Relaxed structures: V4Zn5

Biaxial strain was applied to V4Zn5 in the (001) plane. Positive strain is tensile. The atoms and the rest of the lattice relaxed, so that the only stress is the imposed one.

V4Zn5 (I4/mmm), relaxed in PBEsol (GPAW):
{"group": "I4/mmm", "cell": {"a": 8.732, "c": 3.162}, "sites": [["V", "8i", 0, 0.3423, 0], ["Zn", "2a", 0, 0, 0], ["Zn", "8h", 0.1695, 0.1695, 0.5]]}

V4Zn5 (I4/mmm), -1.6% biaxial strain in the (001) plane, relaxed in PBEsol (GPAW):
{"group": "I4/mmm", "cell": {"a": 8.592, "c": 3.234}, "sites": [["V", "8i", 0, 0.3412, 0], ["Zn", "2a", 0, 0, 0], ["Zn", "8h", 0.169, 0.169, 0.5]]}

V4Zn5 (I4/mmm), -0.8% biaxial strain in the (001) plane, relaxed in PBEsol (GPAW):
{"group": "I4/mmm", "cell": {"a": 8.662, "c": 3.198}, "sites": [["V", "8i", 0, 0.3417, 0], ["Zn", "2a", 0, 0, 0], ["Zn", "8h", 0.1693, 0.1693, 0.5]]}

V4Zn5 (I4/mmm), +0.8% biaxial strain in the (001) plane, relaxed in PBEsol (GPAW):
{"group": "I4/mmm", "cell": {"a": 8.801, "c": 3.129}, "sites": [["V", "8i", 0, 0.3429, 0], ["Zn", "2a", 0, 0, 0], ["Zn", "8h", 0.1698, 0.1698, 0.5]]}

V4Zn5 (I4/mmm), +1.6% biaxial strain in the (001) plane, relaxed in PBEsol (GPAW):
{"group": "I4/mmm", "cell": {"a": 8.871, "c": 3.1}, "sites": [["V", "8i", 0, 0.3436, 0], ["Zn", "2a", 0, 0, 0], ["Zn", "8h", 0.17, 0.17, 0.5]]}

V4Zn5 (I4/mmm), +1.6% biaxial strain in the (001) plane, other dimensions held, relaxed in PBEsol (GPAW):
{"group": "I4/mmm", "cell": {"a": 8.871, "c": 3.162}, "sites": [["V", "8i", 0, 0.3435, 0], ["Zn", "2a", 0, 0, 0], ["Zn", "8h", 0.1701, 0.1701, 0.5]]}
